MgPb2Zn5Te8 (P3m1)

This crystal was built from MgCd2Zn5Se8 (P3m1; itself made from ZnSe by substitution) by replacing Se by Te, then replacing Cd by Pb.

The geometry is from PBE (GPAW, 550 eV cutoff) under symmetry constraints. Single-point runs followed with the hybrid HSE06@PBE (GPAW). Values from the machine-learned potential PET-MAD-S 1.6 follow a separate relaxation.

Computing times, on virtual CPUs of a shared server
Method | k-points | One run
PBE (GPAW) | 7×7×1 | 4 min on 8 CPUs
HSE06@PBE (GPAW) | 4×4×1 | 5.2 min on 6 CPUs
PET-MAD-S 1.6 | n/a | under 1 s on 1 CPU
One run is the wall time to compute the 16-atom cell from scratch, at fixed geometry with those k-points, plus any analysis of its bands, orbitals and charges, which differs between methods.

A machine-learned potential finds that this structure, once disturbed, distorts and gains at least 35 meV per atom. Spin-orbit coupling is left out of the properties listed below, though the crystal holds Pb and Te.

Trigonal, P3m1 (No. 156), with a = 4.429 Å, c = 31.836 Å
Mg 1b (1/3, 2/3, 0.3879)
Zn 1a (0, 0, 0.9995), 1b (1/3, 2/3, 0.1106), 1a (0, 0, 0.5043), 1b (1/3, 2/3, 0.6153), 1b (1/3, 2/3, 0.8881)
Te 1a (0, 0, 0.0855), 1b (1/3, 2/3, 0.1962), 1a (0, 0, 0.3555), 1b (1/3, 2/3, 0.4784), 1a (0, 0, 0.5902), 1b (1/3, 2/3, 0.7009), 1a (0, 0, 0.8613), 1b (1/3, 2/3, 0.9738)
Pb 1a (0, 0, 0.2490), 1a (0, 0, 0.7536)

Mg has 4 Te at 2.76 to 2.88 Å; Zn has 4 Te at 2.68 to 2.74 Å.

Method | Band gap (eV) | Formation energy (eV/atom) | Volume per atom (Å³)
PBE | 0.87 | −0.422 | 33.80
HSE06@PBE | 1.41 | n/a | n/a
PET-MAD-S 1.6 | n/a | −0.545 | 32.95

In PBE the gap is indirect; the valence edge is mainly Te p.

At 0 K, PET-MAD-S 1.6 finds a vibration that is very soft or unstable.